Crystal record: HgCuSTe (P-4m2)

HgCuSTe was derived from HgZnSTe (P-4m2; itself made from ZnS by substitution) by replacing Zn by Cu.

PBE: plane-wave DFT, gave the structure
MACE-MPA-0: machine-learned potential, relaxed for itself

Computing times, on virtual CPUs of a shared Intel Xeon (Granite Rapids) server
Method | k-points | One run
PBE | 9×9×3 | 2.8 min on 1 CPU
HSE06 | 5×5×2 | 3.2 min on 2 CPUs
MACE-MPA-0 | n/a | under 1 s on 1 CPU
One run is the wall time to compute the 8-atom cell from scratch, at fixed geometry with those k-points, plus any analysis of its bands, orbitals and charges, which differs between methods.

The density of states is a broadened average over interpolated bands, and can be 20% or more from the value at the Fermi level itself. The formation energy's elemental references include the S8 molecule.

{"space_group": "P-4m2 (No. 115)", "abc_angstrom": [4.042, 4.042, 12.634], "angles": [90, 90, 90], "sites": [["S", "2f", 0.5, 0.5, 0.2143], ["Cu", "2g", 0, 0.5, 0.1281], ["Te", "1d", 0, 0, 0.5], ["Te", "1a", 0, 0, 0], ["Hg", "2g", 0.5, 0, 0.3392]]}

At 0 K, PBE finds no imaginary vibration at the zone centre.

Property | PBE | MACE-MPA-0
Formation energy (eV/atom) | −0.089 | −0.121
Volume per atom (Å³) | 25.80 | 26.08
Bulk modulus (GPa) | 52 | 47
Density of states at E_F (states/eV per atom) | 0.55 | n/a
Shear modulus (GPa) | 11 | 8
Debye temperature from elasticity (K) | 145 | 124
Highest phonon at Γ (cm⁻¹) | 265 | 250

It has no band gap in PBE, and the states at the Fermi level are mainly Te p and Cu d.